Relaxed structures: MnPS3

In MnPS3, one Mn atom in 6 was replaced by Ti, Ge or Cd. All runs used one cell of 30 atoms, in which the atoms and the lattice relaxed.

Ti substituting for Mn in MnPS3 (C2/m), 1 in 6, spin-polarized, relaxed in rev-vdW-DF2 (VASP):
{"group": "C2", "cell": {"a": 12.908, "b": 10.373, "c": 10.196, "beta": 119.68}, "sites": [["Mn", "2b", 0, 0.9921, 0.5], ["Mn", "4c", 0.162, 0.5059, 0.8235], ["Mn", "4c", 0.1678, 0.1654, 0.8329], ["P", "4c", 0.0758, 0.331, 0.4782], ["P", "4c", 0.0902, 0.8359, 0.8538], ["P", "4c", 0.2452, 0.8329, 0.8172], ["S", "4c", 0.0004, 0.0002, 0.2496], ["S", "4c", 0.0005, 0.6688, 0.2526], ["S", "4c", 0.0013, 0.333, 0.7514], ["S", "4c", 0.1638, 0.5009, 0.579], ["S", "4c", 0.1648, 0.8337, 0.0827], ["S", "4c", 0.1652, 0.8301, 0.5837], ["S", "4c", 0.1653, 0.4985, 0.0851], ["S", "4c", 0.1663, 0.1666, 0.0836], ["S", "4c", 0.1683, 0.1681, 0.5807], ["Ti", "2b", 0, 0.6659, 0.5]]}

Ge substituting for Mn in MnPS3 (C2/m), 1 in 6, spin-polarized, relaxed in rev-vdW-DF2 (VASP):
{"group": "C2", "cell": {"a": 12.999, "b": 10.484, "c": 10.284, "beta": 119.48}, "sites": [["Ge", "2b", 0, 0.6659, 0.5], ["Mn", "2b", 0, 0.0065, 0.5], ["Mn", "4c", 0.1673, 0.1656, 0.8331], ["Mn", "4c", 0.1695, 0.4983, 0.8393], ["P", "4c", 0.0769, 0.3324, 0.4814], ["P", "4c", 0.0908, 0.8332, 0.8543], ["P", "4c", 0.2433, 0.8343, 0.8145], ["S", "4c", 0.0011, 0.3331, 0.2533], ["S", "4c", 0.0013, 0.997, 0.7535], ["S", "4c", 0.0024, 0.667, 0.7653], ["S", "4c", 0.1654, 0.1672, 0.5805], ["S", "4c", 0.1668, 0.498, 0.0836], ["S", "4c", 0.1674, 0.8347, 0.0827], ["S", "4c", 0.1674, 0.1701, 0.0861], ["S", "4c", 0.1726, 0.8433, 0.5882], ["S", "4c", 0.174, 0.4897, 0.5885]]}

Cd substituting for Mn in MnPS3 (C2/m), 1 in 6, spin-polarized, relaxed in rev-vdW-DF2 (VASP):
{"group": "C2", "cell": {"a": 13.024, "b": 10.466, "c": 10.294, "beta": 119.68}, "sites": [["Cd", "2b", 0, 0.6655, 0.5], ["Mn", "2b", 0, 0.0072, 0.5], ["Mn", "4c", 0.1668, 0.1654, 0.8333], ["Mn", "4c", 0.1697, 0.4982, 0.8399], ["P", "4c", 0.0771, 0.3336, 0.4817], ["P", "4c", 0.0901, 0.8325, 0.8531], ["P", "4c", 0.2427, 0.8337, 0.8133], ["S", "4c", 0.0008, 0.3339, 0.2533], ["S", "4c", 0.0009, 0.9969, 0.7523], ["S", "4c", 0.001, 0.6666, 0.7646], ["S", "4c", 0.1654, 0.1682, 0.5814], ["S", "4c", 0.1675, 0.834, 0.0816], ["S", "4c", 0.1677, 0.4978, 0.0845], ["S", "4c", 0.1678, 0.1694, 0.0864], ["S", "4c", 0.1729, 0.8427, 0.5874], ["S", "4c", 0.1747, 0.4908, 0.5885]]}
